Crystal record: Na2PtGeO4 (P-3m1)

Na2PtGeO4 was built from Na2NiGeO4 (P-3m1; itself made from AgCoO2 by substitution) by replacing Ni by Pt.

How was it computed?
We optimised the atoms and lattice with plane-wave PBEsol in VASP, keeping the symmetry. For comparison we relaxed it with the machine-learned potential PET-OMat-S.

Computing times, on virtual CPUs of a shared server
Method | k-points | One run
PBEsol (VASP) | 14×14×3 | 3 min on 2 CPUs
PET-OMat-S | n/a | under 1 s on 1 CPU
One run is the wall time to compute the 8-atom cell from scratch, at fixed geometry with those k-points, plus any analysis of its bands, orbitals and charges, which differs between methods.

A machine-learned potential finds that this structure, once disturbed, distorts and gains at least 389 meV per atom. The density of states is a broadened average over interpolated bands, and can be 20% or more from the value at the Fermi level itself.

What does the calculation predict?
Property | PBEsol | PET-OMat-S
Formation energy (eV/atom) | −0.869 | n/a
Volume per atom (Å³) | 14.15 | 14.90
Density of states at E_F (states/eV per atom) | 0.51 | n/a

It has no band gap in PBEsol.

What is known of its stability?
At 0 K, PET-OMat-S finds it unstable, with imaginary vibration at the zone centre (down to 98i cm⁻¹).

Where are the atoms?
The crystal is trigonal (P-3m1). Its primitive cell in extended XYZ format, in Å:
8
Lattice="3.1962 0 0 -1.5981 2.768 0 0 0 12.7967" pbc="T T T"
O 1.598 0.923 7.36
O 0 1.845 5.437
O 1.598 0.923 11.85
O 0 1.845 0.947
Na 1.598 0.923 9.569
Na 0 1.845 3.228
Pt 0 0 6.398
Ge 0 0 0